Monoclinic CsLiSnBr2Cl4 from first principles

CsLiSnBr2Cl4 was derived from CsLiSnCl6 (P312) by replacing 33.3% of the Cl by Br in an ordered pattern.

Method
Our DFT code relaxed the cell in HSE06, with our DFT code's soft PAW datasets, plane waves to 420 eV, Gaussian smearing of 0.02 eV. A copy was also relaxed with r2SCAN (our DFT code) and the machine-learned potential MACE-MPA-0+D3(BJ).

Computing times, on virtual CPUs of a shared AMD EPYC server
Method | k-points | One run
HSE06 (our DFT code) | 5×5×4 | 2.4 min on 4 CPUs
r2SCAN (our DFT code) | 5×5×4 | 2.2 min on 1 CPU
r2SCAN+D3(BJ) (our DFT code) | 5×5×4 | 55 s on 1 CPU
HSE06+BSE (VASP) | 4×4×3 | not given
MACE-MPA-0+D3(BJ) | n/a | under 1 s on 1 CPU
One run is the wall time to compute the 9-atom cell from scratch, at fixed geometry with those k-points, plus any analysis of its bands, orbitals and charges, which differs between methods. The time of a method with +BSE in its name includes its semilocal bands and screening, but not the run whose gap it borrows.

The formation energy's elemental references include the Br2 molecule.

Properties
Property | HSE06 | r2SCAN | MACE-MPA-0+D3(BJ)
Band gap (eV) | 3.86 | 3.06 | n/a
Formation energy (eV/atom) | −1.446 | −1.573 | −1.565
Volume per atom (Å³) | 34.53 | 33.91 | 33.08
Bulk modulus (GPa) | n/a | n/a | 11
Harmonic-mean electron mass (m_e) | n/a | 1.167 | n/a
Shear modulus (GPa) | n/a | n/a | 4

In HSE06 the gap is nearly direct. Excitons were added by the Bethe-Salpeter equation (HSE06+BSE, in VASP), on r2SCAN bands moved rigidly to the gap of HSE06. In tests, such excitons' binding energies lay 10 to 90% above those of published calculations. The ions are held still. In a polar crystal their screening weakens the real binding, at times severalfold if it is well under 1 eV. HSE06's gap is often 1 to 3 eV too narrow in a wide-gap crystal, and about 1 eV in a thin film, which puts the excitons too low by as much, and an index up to 15% too high. In HSE06+BSE, the lowest direct exciton's binding energy is 2.08 eV and the lowest bright exciton's energy is 2.60 eV. The binding energy counts from the smallest direct gap, and that exciton is dark or weak.

Stability
At 0 K, HSE06 finds no imaginary vibration at the zone centre, though MACE-MPA-0+D3(BJ) finds a vibration that is very soft or unstable.

Structure
The crystal is monoclinic (C2). Its primitive cell in extended XYZ format, in Å:
9
Lattice="6.7151 -0.0346 -0.0966 -3.3875 5.8673 0.1932 -0.1136 0.1967 7.9169" pbc="T T T"
Li -0.211 3.921 4.055
Cl -0.926 5.941 5.449
Cl 5.334 2.047 5.264
Cl 4.327 3.792 2.653
Cl 1.181 2.292 2.661
Br 2.141 3.611 5.678
Br 4.084 0.246 2.239
Sn 3.253 2.009 3.958
Cs 0.388 0.224 0

Cs has 2 Br at 3.82 and 4 Cl at 3.46 to 3.47 Å; Li has 2 Br at 2.87 and 4 Cl at 2.54 to 2.56 Å; Sn has 2 Br at 2.60 and 4 Cl at 2.46 Å.